Relaxed structures: HfZrC2

One point defect at a time was put into HfZrC2: Hf vacancy; Zr-on-Hf antisite. The perfect cell has 28 atoms. Its lattice was held, and the atoms relaxed.

A neutral Hf vacancy in HfZrC2 (R-3m), 28-atom cell, relaxed in PBE (Quantum ESPRESSO):
{"group": "R-3", "cell": {"a": 8.756, "c": 16.208}, "sites": [["C", "6c", 0, 0, 0.2487], ["C", "18f", 0.0439, 0.8076, 0.4148], ["C", "18f", 0.0507, 0.7988, 0.9142], ["Hf", "18f", 0.0495, 0.8087, 0.6666], ["Zr", "3b", 0, 0, 0.5], ["Zr", "18f", 0.0494, 0.814, 0.1637]]}

A neutral Zr-on-Hf antisite in HfZrC2 (R-3m), 28-atom cell, relaxed in PBE (Quantum ESPRESSO):
{"group": "R-3", "cell": {"a": 8.756, "c": 16.208}, "sites": [["C", "6c", 0, 0, 0.251], ["C", "18f", 0.0475, 0.8095, 0.4156], ["C", "18f", 0.0479, 0.8086, 0.9173], ["Hf", "18f", 0.0474, 0.8096, 0.6667], ["Zr", "3a", 0, 0, 0], ["Zr", "3b", 0, 0, 0.5], ["Zr", "18f", 0.0479, 0.8097, 0.1667]]}
